Computed properties of Ca2PdCuP2 (P-6m2)

The starting structure is a calculated one from the Open Quantum Materials Database.

Method
Our DFT code relaxed the cell in r2SCAN, with our DFT code's soft PAW datasets, plane waves to 500 eV, Gaussian smearing of 0.1 eV. A copy was also relaxed with PBEsol (our DFT code).

Computing times, on virtual CPUs of a shared AMD EPYC server
Method | k-points | One run
r2SCAN (our DFT code) | 10×10×5 | 39 s on 1 CPU
PBEsol (our DFT code) | 10×10×5 | 25 s on 1 CPU
MS1 (VASP) | 10×10×5 | not given
SCAN (VASP) | 10×10×5 | not given
HSE06 (our DFT code) | 8×8×4 | 55 s on 4 CPUs
HSEsol+SOC (our DFT code) | 8×8×4 | 2.1 min on 12 CPUs
One run is the wall time to compute the 6-atom cell from scratch, at fixed geometry with those k-points, plus any analysis of its bands, orbitals and charges, which differs between methods.

The formation energy's elemental references include orthorhombic P. The plasma energy is the unscreened one, from the bands' slopes on the Fermi surface, which was sampled on a fine grid of its own, and not on the k-mesh. It is not the plasmon's energy, which is shifted by transitions between bands. Among metals that have been measured, Drude fits to optical data mostly come within 10% of such values for simple and noble metals. They are up to about 40% lower for transition metals and their compounds, and lower still for strongly correlated ones. The mean over directions is a root mean square, and can be far from the value in any one direction: here the values in the basal plane and along c differ more than tenfold. In so anisotropic a metal, the value for the direction that conducts least is rough, and can be off twofold or more. The resistivity is only the part that phonons cause in a perfect, ordered crystal, by the Boltzmann equation with harmonic phonons and no thermal expansion. In tests, half of 74 compounds measured 1.1 to 2 times r2SCAN's value, or 1.2 to 2.1 times PBEsol's, in part from their defects. A quarter measured more, carbides often several times as much, and a few about a third less than was computed. The mean over directions is the inverse of the mean conductivity, and is near a polycrystal's value.

Structure
The crystal is hexagonal (P-6m2). Its primitive cell in JSON:
{"lattice_angstrom": [[4.0343, 0.0, 0.0], [-2.0171, 3.4938, 0.0], [0.0, 0.0, 8.168]], "species": ["P", "P", "Ca", "Ca", "Cu", "Pd"], "fractional": [[0.3333, 0.6667, 0.5], [0.6667, 0.3333, 0.0], [0.0, 0.0, 0.2509], [0.0, 0.0, 0.7491], [0.6667, 0.3333, 0.5], [0.3333, 0.6667, 0.0]]}

Properties
Property | r2SCAN | PBEsol
Formation energy (eV/atom) | −1.063 | −0.978
Volume per atom (Å³) | 19.19 | 18.72
Resistivity from phonons at 300 K (mean over directions), in μΩ cm | 21.4 | 21.7
Drude plasma energy (mean over directions), in eV | 3.97 | 3.95

It has no band gap in r2SCAN, and the states at the Fermi level are mainly P p and Pd d. It has none in HSE06 or HSEsol+SOC either.

Stability
At 0 K, r2SCAN finds no imaginary vibration in a supercell of 192 atoms.